Tetragonal Zr3Sc3Ru2Pd4 from first principles

Zr3Sc3Ru2Pd4 was derived from Sc3RuPt2 (P4/mmm) by replacing 50% of the Sc by Zr in an ordered pattern, then replacing Pt by Pd.

How was it computed?
PBEsol: plane-wave DFT (our DFT code), gave the structure
HSE06: hybrid DFT (our DFT code), relaxed for itself
MACE-MPA-0: machine-learned potential, relaxed for itself

Computing times, on virtual CPUs of a shared AMD EPYC server
Method | k-points | One run
PBEsol (our DFT code) | 7×7×7 | 46 s on 1 CPU
r2SCAN (our DFT code) | 7×7×7 | 51 s on 1 CPU
TM (VASP) | 7×7×7 | not given
HSE06 (our DFT code) | 7×7×7 | 56 s on 16 CPUs
HISS (our DFT code) | 7×7×7 | 43 s on 16 CPUs
MACE-MPA-0 | n/a | under 1 s on 1 CPU
One run is the wall time to compute the 12-atom cell from scratch, at fixed geometry with those k-points, plus any analysis of its bands, orbitals and charges, which differs between methods.

HSE06 tends to make a metal's bands too wide and its moments too large, so a GGA is often nearer to measurement. The density of states is a broadened average over interpolated bands, and can be 20% or more from the value at the Fermi level itself.

Where are the atoms?
The crystal is tetragonal (I4/mmm). Its primitive cell in POSCAR format:
Zr3Sc3Ru2Pd4
1.0
-3.2255 3.2255 0
-3.2255 -3.2255 0
3.2255 0 9.9718
Zr Sc Ru Pd
3 3 2 4
Direct
0 0 0
0.6718 0.6718 0.3435
0.3282 0.3282 0.6565
0.5 0.5 0
0.1696 0.1696 0.3391
0.8304 0.8304 0.6609
0.25 0.75 0.5
0.75 0.25 0.5
0.0853 0.5853 0.1705
0.5853 0.0853 0.1705
0.4147 0.9147 0.8295
0.9147 0.4147 0.8295

What does the calculation predict?
Property | Method and value
Formation energy (eV/atom) | PBEsol gives −0.731, HSE06 gives −0.894, MACE-MPA-0 gives −0.734
Volume per atom (Å³) | PBEsol gives 17.29, HSE06 gives 17.76, MACE-MPA-0 gives 18.14
Bulk modulus (GPa) | PBEsol gives 151, MACE-MPA-0 gives 130
Density of states within 0.4 eV of E_F (states/eV per atom) | PBEsol gives 0.68, HSE06 gives 0.49
Shear modulus (GPa) | PBEsol gives 52, MACE-MPA-0 gives 41
Debye temperature from elasticity (K) | PBEsol gives 323, MACE-MPA-0 gives 289

It has no band gap in PBEsol. It has none in HSE06 or HISS either.

What is known of its stability?
At 0 K, PBEsol finds no imaginary vibration at the zone centre.